Crystal record: Cd4Zn4S3Te5 (P3m1)

Cd4Zn4S3Te5 was modelled from Hg4Zn4S3Te5 (P3m1; itself made from ZnTe by substitution) by replacing Hg by Cd.

We optimised the atoms and lattice with plane-wave PBEsol in VASP, keeping the symmetry. For comparison we relaxed it with the machine-learned potential MACE-MPA-0.

Computing times, on virtual CPUs of a shared server
Method | k-points | One run
PBEsol (VASP) | 9×9×1 | 4.1 min on 2 CPUs
MACE-MPA-0 | n/a | under 1 s on 1 CPU
One run is the wall time to compute the 16-atom cell from scratch, at fixed geometry with those k-points, plus any analysis of its bands, orbitals and charges, which differs between methods.

The formation energy's elemental references include the S8 molecule.

The crystal is trigonal (P3m1). Its primitive cell in POSCAR format:
Cd4Zn4S3Te5
1.0
3.6762 0 -2.1225
-3.6762 0 -2.1225
0 28.1744 0
S Zn Te Cd
3 4 5 4
Direct
0.3333 0.6667 0.1137
0.6667 0.3333 0.2163
0.3333 0.6667 0.5842
0.6667 0.3333 0.1341
0.6667 0.3333 0.3754
0.3333 0.6667 0.5017
0.6667 0.3333 0.604
0.3333 0.6667 0.343
0.6667 0.3333 0.4685
0.6667 0.3333 0.6974
0.3333 0.6667 0.8391
0.6667 0.3333 0.9809
0.3333 0.6667 0.0247
0.3333 0.6667 0.2433
0.3333 0.6667 0.7408
0.6667 0.3333 0.8828

At 0 K, MACE-MPA-0 finds a vibration that is very soft or unstable.

Property | Method and value
Formation energy (eV/atom) | PBEsol gives −0.427, MACE-MPA-0 gives −0.498
Volume per atom (Å³) | PBEsol gives 27.48, MACE-MPA-0 gives 29.44
Bulk modulus (GPa) | MACE-MPA-0 gives 41

It has no band gap in PBEsol. The force field Stillinger-Weber disagrees on the bulk modulus, giving 60 GPa.